CaZrC4 (P-1)

This crystal was built from CaZrC4 (C2/m; itself made from GdC2 by substitution) by rearranging the Ca and Zr atoms into a pattern of space group P-1.

PBEsol: plane-wave DFT, gave the structure
PET-OMat-S: machine-learned potential, relaxed for itself

Computing times, on virtual CPUs of a shared Intel Xeon (Granite Rapids) server
Method | k-points | One run
PBEsol | 11×7×7 | 5.1 min on 1 CPU
PET-OMat-S | n/a | under 1 s on 1 CPU
One run is the wall time to compute the 12-atom cell from scratch, at fixed geometry with those k-points, plus any analysis of its bands, orbitals and charges, which differs between methods.

To within 0.02 Å, the relaxed crystal has the higher symmetry C2/m. In a test of crystals so near a higher symmetry, about one in twenty had stopped over 1 meV per atom short of its minimum. The density of states is a broadened average over interpolated bands, and can be 20% or more from the value at the Fermi level itself. The formation energy's elemental references include diamond-cubic C.

{"space_group": "P-1 (No. 2)", "abc_angstrom": [3.514, 3.906, 6.431], "angles": [83.83, 74.23, 63.41], "sites": [["C", "2i", 0.5905, 0.5921, 0.2273], ["C", "2i", 0.625, 0.0803, 0.6694], ["Ca", "1a", 0, 0, 0], ["Zr", "1g", 0, 0.5, 0.5]]}

Method | Formation energy (eV/atom) | Volume per atom (Å³) | Bulk modulus (GPa) | Density of states within 0.4 eV of E_F (states/eV per atom)
PBEsol | −0.019 | 12.66 | n/a | 0.23
PET-OMat-S | −0.068 | 13.09 | 102 | n/a

It has no band gap in PBEsol, and the states at the Fermi level are mainly Zr d and C p.

At 0 K, PET-OMat-S finds no imaginary vibration in a supercell of 24 atoms.